Relaxed structures: Y2CoZn

In Y2CoZn, one Co atom in 8 was replaced by Ni or Cu. All runs used one cell of 32 atoms, in which the atoms and the lattice relaxed.

Y2CoZn (Fm-3m), relaxed in SG4 (VASP):
{"group": "Fm-3m", "cell": {"a": 6.807}, "sites": [["Co", "4a", 0, 0, 0], ["Y", "8c", 0.25, 0.25, 0.25], ["Zn", "4b", 0, 0, 0.5]]}

Y2CoZn (Fm-3m), relaxed in r2SCAN+rVV10 (our DFT code):
{"group": "Fm-3m", "cell": {"a": 6.847}, "sites": [["Co", "4a", 0, 0, 0], ["Y", "8c", 0.25, 0.25, 0.25], ["Zn", "4b", 0, 0, 0.5]]}

Y2CoZn (Fm-3m), relaxed in HSE06 (our DFT code):
{"group": "Fm-3m", "cell": {"a": 6.888}, "sites": [["Co", "4a", 0, 0, 0], ["Y", "8c", 0.25, 0.25, 0.25], ["Zn", "4b", 0, 0, 0.5]]}

Ni substituting for Co in Y2CoZn (Fm-3m), 1 in 8, relaxed in r2SCAN (our DFT code):
{"group": "Fm-3m", "cell": {"a": 13.764}, "sites": [["Co", "4b", 0, 0, 0.5], ["Co", "24d", 0, 0.25, 0.25], ["Ni", "4a", 0, 0, 0], ["Y", "32f", 0.1249, 0.1249, 0.3751], ["Y", "32f", 0.1257, 0.1257, 0.1257], ["Zn", "8c", 0.25, 0.25, 0.25], ["Zn", "24e", 0, 0, 0.2506]]}

Ni substituting for Co in Y2CoZn (Fm-3m), 1 in 8, relaxed in PBEsol (our DFT code):
{"group": "Fm-3m", "cell": {"a": 13.607}, "sites": [["Co", "4b", 0, 0, 0.5], ["Co", "24d", 0, 0.25, 0.25], ["Ni", "4a", 0, 0, 0], ["Y", "32f", 0.1248, 0.1248, 0.3752], ["Y", "32f", 0.1258, 0.1258, 0.1258], ["Zn", "8c", 0.25, 0.25, 0.25], ["Zn", "24e", 0, 0, 0.25]]}

Ni substituting for Co in Y2CoZn (Fm-3m), 1 in 8, relaxed in SG4 (VASP):
{"group": "Fm-3m", "cell": {"a": 13.63}, "sites": [["Co", "4b", 0, 0, 0.5], ["Co", "24d", 0, 0.25, 0.25], ["Ni", "4a", 0, 0, 0], ["Y", "32f", 0.1248, 0.1248, 0.3752], ["Y", "32f", 0.1258, 0.1258, 0.1258], ["Zn", "8c", 0.25, 0.25, 0.25], ["Zn", "24e", 0, 0, 0.2501]]}

Ni substituting for Co in Y2CoZn (Fm-3m), 1 in 8, relaxed in r2SCAN+rVV10 (our DFT code):
{"group": "Fm-3m", "cell": {"a": 13.707}, "sites": [["Co", "4b", 0, 0, 0.5], ["Co", "24d", 0, 0.25, 0.25], ["Ni", "4a", 0, 0, 0], ["Y", "32f", 0.1249, 0.1249, 0.3751], ["Y", "32f", 0.1257, 0.1257, 0.1257], ["Zn", "8c", 0.25, 0.25, 0.25], ["Zn", "24e", 0, 0, 0.2506]]}

Ni substituting for Co in Y2CoZn (Fm-3m), 1 in 8, relaxed in HSE06 (our DFT code):
{"group": "Fm-3m", "cell": {"a": 13.794}, "sites": [["Co", "4b", 0, 0, 0.5], ["Co", "24d", 0, 0.25, 0.25], ["Ni", "4a", 0, 0, 0], ["Y", "32f", 0.125, 0.125, 0.375], ["Y", "32f", 0.1258, 0.1258, 0.1258], ["Zn", "8c", 0.25, 0.25, 0.25], ["Zn", "24e", 0, 0, 0.2512]]}

Cu substituting for Co in Y2CoZn (Fm-3m), 1 in 8, relaxed in r2SCAN (our DFT code):
{"group": "Fm-3m", "cell": {"a": 13.789}, "sites": [["Co", "4b", 0, 0, 0.5], ["Co", "24d", 0, 0.25, 0.25], ["Cu", "4a", 0, 0, 0], ["Y", "32f", 0.1245, 0.1245, 0.3755], ["Y", "32f", 0.1269, 0.1269, 0.1269], ["Zn", "8c", 0.25, 0.25, 0.25], ["Zn", "24e", 0, 0, 0.2492]]}

Cu substituting for Co in Y2CoZn (Fm-3m), 1 in 8, relaxed in PBEsol (our DFT code):
{"group": "Fm-3m", "cell": {"a": 13.629}, "sites": [["Co", "4b", 0, 0, 0.5], ["Co", "24d", 0, 0.25, 0.25], ["Cu", "4a", 0, 0, 0], ["Y", "32f", 0.1244, 0.1244, 0.3756], ["Y", "32f", 0.127, 0.127, 0.127], ["Zn", "8c", 0.25, 0.25, 0.25], ["Zn", "24e", 0, 0, 0.2485]]}

Cu substituting for Co in Y2CoZn (Fm-3m), 1 in 8, relaxed in SG4 (VASP):
{"group": "Fm-3m", "cell": {"a": 13.654}, "sites": [["Co", "4b", 0, 0, 0.5], ["Co", "24d", 0, 0.25, 0.25], ["Cu", "4a", 0, 0, 0], ["Y", "32f", 0.1245, 0.1245, 0.3755], ["Y", "32f", 0.127, 0.127, 0.127], ["Zn", "8c", 0.25, 0.25, 0.25], ["Zn", "24e", 0, 0, 0.2486]]}

Cu substituting for Co in Y2CoZn (Fm-3m), 1 in 8, relaxed in r2SCAN+rVV10 (our DFT code):
{"group": "Fm-3m", "cell": {"a": 13.73}, "sites": [["Co", "4b", 0, 0, 0.5], ["Co", "24d", 0, 0.25, 0.25], ["Cu", "4a", 0, 0, 0], ["Y", "32f", 0.1245, 0.1245, 0.3755], ["Y", "32f", 0.1269, 0.1269, 0.1269], ["Zn", "8c", 0.25, 0.25, 0.25], ["Zn", "24e", 0, 0, 0.2492]]}

Cu substituting for Co in Y2CoZn (Fm-3m), 1 in 8, relaxed in HSE06 (our DFT code):
{"group": "Fm-3m", "cell": {"a": 13.825}, "sites": [["Co", "4b", 0, 0, 0.5], ["Co", "24d", 0, 0.25, 0.25], ["Cu", "4a", 0, 0, 0], ["Y", "32f", 0.1246, 0.1246, 0.3754], ["Y", "32f", 0.1271, 0.1271, 0.1271], ["Zn", "8c", 0.25, 0.25, 0.25], ["Zn", "24e", 0, 0, 0.2491]]}
